Orthorhombic ZrMnSn2 from first principles

The starting structure is that of HfZr (P-6m2), with half of the Zr replaced by Mn and Hf replaced by Sn in one ordered arrangement.

We optimised the atoms and lattice with plane-wave PBEsol in VASP, keeping the symmetry. We then ran r2SCAN (GPAW) on the result.

Computing times, on virtual CPUs of a shared server
Method | k-points | One run
PBEsol (VASP) | 12×9×7 | not given
r2SCAN (GPAW) | 12×9×7 | 4.7 min on 8 CPUs
One run is the wall time to compute the 4-atom cell from scratch, at fixed geometry with those k-points, plus any analysis of its bands, orbitals and charges, which differs between methods.

The density of states is a broadened average over interpolated bands, and can be 20% or more from the value at the Fermi level itself. The formation energy's elemental references include antiferromagnetic fcc Mn. The spins were started parallel.

The crystal is orthorhombic (Pmm2). Its primitive cell in fractional coordinates:
a, b, c = 3.219, 4.42, 5.662 Å; α, β, γ = 90°, 90°, 90°
Mn 0.5 0 0.5072
Zr 0 0 0.9891
Sn 0.5 0.5 0.1883
Sn 0 0.5 0.6487

Property | Method and value
Formation energy (eV/atom) | PBEsol gives −0.112
Spin moment per atom (μB) | PBEsol gives 0.70, r2SCAN gives 0.81
Volume per atom (Å³) | PBEsol gives 20.14
Density of states within 0.4 eV of E_F (states/eV per atom) | PBEsol gives 0.74, r2SCAN gives 0.57

It has no band gap in PBEsol, and the states at the Fermi level are mainly Mn d and Zr d. Local-orbital PBE in the program CP2K disagrees on the volume per atom, giving 21.87 Å³.